Pb4Mg2S3Se3 (C2/m)

This crystal was built from Pb4Cd2S3Se3 (C2/m; itself made from Pb2SSe by substitution) by replacing Cd by Mg.

How was it computed?
The geometry is from r2SCAN (our DFT code, 500 eV cutoff) under symmetry constraints. Values from the hybrid HSE06 (our DFT code) and PBEsol (our DFT code) follow a separate relaxation.

Computing times, on virtual CPUs of a shared AMD EPYC server
Method | k-points | One run
r2SCAN (our DFT code) | 6×6×5 | 1.7 min on 2 CPUs
PBEsol (our DFT code) | 6×6×5 | 1.9 min on 1 CPU
r2SCAN-L (VASP) | 6×6×5 | not given
LAK (VASP) | 6×6×5 | not given
DD-r2SCANH (VASP) | 3×3×3 | not given
HSE06 (our DFT code) | 6×6×5 | 56 s on 12 CPUs
One run is the wall time to compute the 12-atom cell from scratch, at fixed geometry with those k-points, plus any analysis of its bands, orbitals and charges, which differs between methods. One run of DD-r2SCANH (VASP) leaves out the run for its permittivity.

Spin-orbit coupling is left out of the properties listed below, though the crystal holds Pb. The formation energy's elemental references include the S8 molecule.

Where are the atoms?
The crystal is monoclinic (C2/m). Its primitive cell in extended XYZ format, in Å:
12
Lattice="-6.2799 -1.2884 3.3533 6.2799 -1.2884 3.3533 0 7.1908 -0.0338" pbc="T T T"
S 1.762 2.307 3.336
S 0 3.595 -0.017
S -1.762 2.307 3.336
Se -4.462 -1.288 3.353
Se 0 -1.288 3.353
Se 4.462 -1.288 3.353
Mg 0 3.336 4.955
Mg 0 1.278 1.718
Pb 2.105 4.702 1.642
Pb 2.105 -0.088 5.031
Pb -2.105 4.702 1.642
Pb -2.105 -0.088 5.031

What does the calculation predict?
Property | Method and value
Band gap (eV) | r2SCAN gives 0.94, HSE06 gives 1.14, PBEsol gives 0.52
Formation energy (eV/atom) | r2SCAN gives −0.923, HSE06 gives −0.831, PBEsol gives −0.774
Volume per atom (Å³) | r2SCAN gives 25.19, HSE06 gives 25.10, PBEsol gives 24.46
Highest TO phonon at Γ (cm⁻¹) | r2SCAN gives 238, PBEsol gives 241

In r2SCAN the gap is direct; the valence edge is mainly S p and Se p.

What is known of its stability?
At 0 K, r2SCAN finds it unstable, with imaginary vibration at the zone centre (down to 86i cm⁻¹).